Relaxed structures: VNi3

Biaxial strain was applied to VNi3 in the (001) plane. Positive strain is tensile. The atoms and the rest of the lattice relaxed, so that the only stress is the imposed one.

VNi3 (I4/mmm), relaxed in TM (VASP):
{"group": "I4/mmm", "cell": {"a": 3.494, "c": 7.123}, "sites": [["Ni", "2b", 0, 0, 0.5], ["Ni", "4d", 0, 0.5, 0.25], ["V", "2a", 0, 0, 0]]}

VNi3 (I4/mmm), relaxed in HSEsol (our DFT code):
{"group": "I4/mmm", "cell": {"a": 3.443, "c": 7.058}, "sites": [["Ni", "2b", 0, 0, 0.5], ["Ni", "4d", 0, 0.5, 0.25], ["V", "2a", 0, 0, 0]]}

VNi3 (I4/mmm), relaxed in AM05 (SIESTA):
{"group": "I4/mmm", "cell": {"a": 3.476, "c": 7.092}, "sites": [["Ni", "2b", 0, 0, 0.5], ["Ni", "4d", 0, 0.5, 0.25], ["V", "2a", 0, 0, 0]]}

VNi3 (I4/mmm), -1.5% biaxial strain in the (001) plane, relaxed in r2SCAN (our DFT code):
{"group": "I4/mmm", "cell": {"a": 3.438, "c": 7.247}, "sites": [["Ni", "2b", 0, 0, 0.5], ["Ni", "4d", 0, 0.5, 0.25], ["V", "2a", 0, 0, 0]]}

VNi3 (I4/mmm), -1.5% biaxial strain in the (001) plane, relaxed in PBEsol (our DFT code):
{"group": "I4/mmm", "cell": {"a": 3.428, "c": 7.223}, "sites": [["Ni", "2b", 0, 0, 0.5], ["Ni", "4d", 0, 0.5, 0.25], ["V", "2a", 0, 0, 0]]}

VNi3 (I4/mmm), -1.5% biaxial strain in the (001) plane, relaxed in r2SCAN+rVV10 (our DFT code):
{"group": "I4/mmm", "cell": {"a": 3.428, "c": 7.226}, "sites": [["Ni", "2b", 0, 0, 0.5], ["Ni", "4d", 0, 0.5, 0.25], ["V", "2a", 0, 0, 0]]}

VNi3 (I4/mmm), -1.5% biaxial strain in the (001) plane, relaxed in TM (VASP):
{"group": "I4/mmm", "cell": {"a": 3.441, "c": 7.24}, "sites": [["Ni", "2b", 0, 0, 0.5], ["Ni", "4d", 0, 0.5, 0.25], ["V", "2a", 0, 0, 0]]}

VNi3 (I4/mmm), -1.5% biaxial strain in the (001) plane, relaxed in HSE06 (our DFT code):
{"group": "I4/mmm", "cell": {"a": 3.424, "c": 7.232}, "sites": [["Ni", "2b", 0, 0, 0.5], ["Ni", "4d", 0, 0.5, 0.25], ["V", "2a", 0, 0, 0]]}

VNi3 (I4/mmm), -0.75% biaxial strain in the (001) plane, relaxed in r2SCAN (our DFT code):
{"group": "I4/mmm", "cell": {"a": 3.464, "c": 7.188}, "sites": [["Ni", "2b", 0, 0, 0.5], ["Ni", "4d", 0, 0.5, 0.25], ["V", "2a", 0, 0, 0]]}

VNi3 (I4/mmm), -0.75% biaxial strain in the (001) plane, relaxed in PBEsol (our DFT code):
{"group": "I4/mmm", "cell": {"a": 3.454, "c": 7.165}, "sites": [["Ni", "2b", 0, 0, 0.5], ["Ni", "4d", 0, 0.5, 0.25], ["V", "2a", 0, 0, 0]]}

VNi3 (I4/mmm), -0.75% biaxial strain in the (001) plane, relaxed in r2SCAN+rVV10 (our DFT code):
{"group": "I4/mmm", "cell": {"a": 3.454, "c": 7.166}, "sites": [["Ni", "2b", 0, 0, 0.5], ["Ni", "4d", 0, 0.5, 0.25], ["V", "2a", 0, 0, 0]]}

VNi3 (I4/mmm), -0.75% biaxial strain in the (001) plane, relaxed in TM (VASP):
{"group": "I4/mmm", "cell": {"a": 3.467, "c": 7.179}, "sites": [["Ni", "2b", 0, 0, 0.5], ["Ni", "4d", 0, 0.5, 0.25], ["V", "2a", 0, 0, 0]]}

VNi3 (I4/mmm), -0.75% biaxial strain in the (001) plane, relaxed in HSE06 (our DFT code):
{"group": "I4/mmm", "cell": {"a": 3.45, "c": 7.177}, "sites": [["Ni", "2b", 0, 0, 0.5], ["Ni", "4d", 0, 0.5, 0.25], ["V", "2a", 0, 0, 0]]}

VNi3 (I4/mmm), +0.75% biaxial strain in the (001) plane, relaxed in r2SCAN (our DFT code):
{"group": "I4/mmm", "cell": {"a": 3.516, "c": 7.073}, "sites": [["Ni", "2b", 0, 0, 0.5], ["Ni", "4d", 0, 0.5, 0.25], ["V", "2a", 0, 0, 0]]}

VNi3 (I4/mmm), +0.75% biaxial strain in the (001) plane, relaxed in PBEsol (our DFT code):
{"group": "I4/mmm", "cell": {"a": 3.507, "c": 7.052}, "sites": [["Ni", "2b", 0, 0, 0.5], ["Ni", "4d", 0, 0.5, 0.25], ["V", "2a", 0, 0, 0]]}

VNi3 (I4/mmm), +0.75% biaxial strain in the (001) plane, relaxed in r2SCAN+rVV10 (our DFT code):
{"group": "I4/mmm", "cell": {"a": 3.506, "c": 7.047}, "sites": [["Ni", "2b", 0, 0, 0.5], ["Ni", "4d", 0, 0.5, 0.25], ["V", "2a", 0, 0, 0]]}

VNi3 (I4/mmm), +0.75% biaxial strain in the (001) plane, relaxed in TM (VASP):
{"group": "I4/mmm", "cell": {"a": 3.52, "c": 7.066}, "sites": [["Ni", "2b", 0, 0, 0.5], ["Ni", "4d", 0, 0.5, 0.25], ["V", "2a", 0, 0, 0]]}

VNi3 (I4/mmm), +0.75% biaxial strain in the (001) plane, relaxed in HSE06 (our DFT code):
{"group": "I4/mmm", "cell": {"a": 3.503, "c": 7.067}, "sites": [["Ni", "2b", 0, 0, 0.5], ["Ni", "4d", 0, 0.5, 0.25], ["V", "2a", 0, 0, 0]]}

VNi3 (I4/mmm), +1.5% biaxial strain in the (001) plane, relaxed in r2SCAN (our DFT code):
{"group": "I4/mmm", "cell": {"a": 3.542, "c": 7.015}, "sites": [["Ni", "2b", 0, 0, 0.5], ["Ni", "4d", 0, 0.5, 0.25], ["V", "2a", 0, 0, 0]]}

VNi3 (I4/mmm), +1.5% biaxial strain in the (001) plane, relaxed in PBEsol (our DFT code):
{"group": "I4/mmm", "cell": {"a": 3.533, "c": 6.996}, "sites": [["Ni", "2b", 0, 0, 0.5], ["Ni", "4d", 0, 0.5, 0.25], ["V", "2a", 0, 0, 0]]}

VNi3 (I4/mmm), +1.5% biaxial strain in the (001) plane, relaxed in r2SCAN+rVV10 (our DFT code):
{"group": "I4/mmm", "cell": {"a": 3.532, "c": 6.989}, "sites": [["Ni", "2b", 0, 0, 0.5], ["Ni", "4d", 0, 0.5, 0.25], ["V", "2a", 0, 0, 0]]}

VNi3 (I4/mmm), +1.5% biaxial strain in the (001) plane, relaxed in TM (VASP):
{"group": "I4/mmm", "cell": {"a": 3.546, "c": 7.006}, "sites": [["Ni", "2b", 0, 0, 0.5], ["Ni", "4d", 0, 0.5, 0.25], ["V", "2a", 0, 0, 0]]}

VNi3 (I4/mmm), +1.5% biaxial strain in the (001) plane, relaxed in HSE06 (our DFT code):
{"group": "I4/mmm", "cell": {"a": 3.529, "c": 7.011}, "sites": [["Ni", "2b", 0, 0, 0.5], ["Ni", "4d", 0, 0.5, 0.25], ["V", "2a", 0, 0, 0]]}

VNi3 (I4/mmm), +1.5% biaxial strain in the (001) plane, relaxed in HSEsol (our DFT code):
{"group": "I4/mmm", "cell": {"a": 3.495, "c": 6.944}, "sites": [["Ni", "2b", 0, 0, 0.5], ["Ni", "4d", 0, 0.5, 0.25], ["V", "2a", 0, 0, 0]]}

VNi3 (I4/mmm), +1.5% biaxial strain in the (001) plane, relaxed in AM05 (SIESTA):
{"group": "I4/mmm", "cell": {"a": 3.528, "c": 6.977}, "sites": [["Ni", "2b", 0, 0, 0.5], ["Ni", "4d", 0, 0.5, 0.25], ["V", "2a", 0, 0, 0]]}

VNi3 (I4/mmm), +1.5% biaxial strain in the (001) plane, other dimensions held, relaxed in r2SCAN (our DFT code):
{"group": "I4/mmm", "cell": {"a": 3.542, "c": 7.13}, "sites": [["Ni", "2b", 0, 0, 0.5], ["Ni", "4d", 0, 0.5, 0.25], ["V", "2a", 0, 0, 0]]}

VNi3 (I4/mmm), +1.5% biaxial strain in the (001) plane, other dimensions held, relaxed in PBEsol (our DFT code):
{"group": "I4/mmm", "cell": {"a": 3.533, "c": 7.108}, "sites": [["Ni", "2b", 0, 0, 0.5], ["Ni", "4d", 0, 0.5, 0.25], ["V", "2a", 0, 0, 0]]}

VNi3 (I4/mmm), +1.5% biaxial strain in the (001) plane, other dimensions held, relaxed in r2SCAN+rVV10 (our DFT code):
{"group": "I4/mmm", "cell": {"a": 3.532, "c": 7.106}, "sites": [["Ni", "2b", 0, 0, 0.5], ["Ni", "4d", 0, 0.5, 0.25], ["V", "2a", 0, 0, 0]]}

VNi3 (I4/mmm), +1.5% biaxial strain in the (001) plane, other dimensions held, relaxed in TM (VASP):
{"group": "I4/mmm", "cell": {"a": 3.546, "c": 7.124}, "sites": [["Ni", "2b", 0, 0, 0.5], ["Ni", "4d", 0, 0.5, 0.25], ["V", "2a", 0, 0, 0]]}

VNi3 (I4/mmm), +1.5% biaxial strain in the (001) plane, other dimensions held, relaxed in HSE06 (our DFT code):
{"group": "I4/mmm", "cell": {"a": 3.529, "c": 7.122}, "sites": [["Ni", "2b", 0, 0, 0.5], ["Ni", "4d", 0, 0.5, 0.25], ["V", "2a", 0, 0, 0]]}
